Computed properties of Au2In3Bi (R3m)

Au2In3Bi was modelled from Au2In3Sn (R3m; itself made from AuIn2 by substitution) by replacing Sn by Bi.

Method
VASP relaxed the cell in PBEsol, with PBE PAW potentials (In_d, Au, Bi_d), a 450 eV cutoff, Gaussian smearing of 0.1 eV. A copy was also relaxed with the machine-learned potential PET-OMAD-S.

Computing times, on virtual CPUs of a shared server
Method | k-points | One run
PBEsol (VASP) | 10×10×10 | 3.1 min on 2 CPUs
rSCAN (VASP) | 10×10×10 | 5.5 min on 6 CPUs
PET-OMAD-S | n/a | under 1 s on 1 CPU
One run is the wall time to compute the 6-atom cell from scratch, at fixed geometry with those k-points, plus any analysis of its bands, orbitals and charges, which differs between methods.

The density of states is a broadened average over interpolated bands, and can be 20% or more from the value at the Fermi level itself.

Properties
Formation energy (eV/atom): PBEsol gives −0.174, PET-OMAD-S gives −0.173
Volume per atom (Å³): PBEsol gives 24.66, PET-OMAD-S gives 24.67
Bulk modulus (GPa): PET-OMAD-S gives 65
Density of states at E_F (states/eV per atom): PBEsol gives 0.39

It has no band gap in PBEsol.

Stability
At 0 K, PET-OMAD-S finds no imaginary vibration in a supercell of 48 atoms.

Structure
The crystal is trigonal (R3m). Its primitive cell in extended XYZ format, in Å:
6
Lattice="4.049 2.3377 0 -4.049 2.3377 0 1.3497 -2.3377 7.8156" pbc="T T T"
In 0 0 3.004
In 2.699 0 6.766
In 1.35 2.338 4.881
Bi -1.35 2.338 1.023
Au 1.35 2.338 7.699
Au 2.699 0 3.98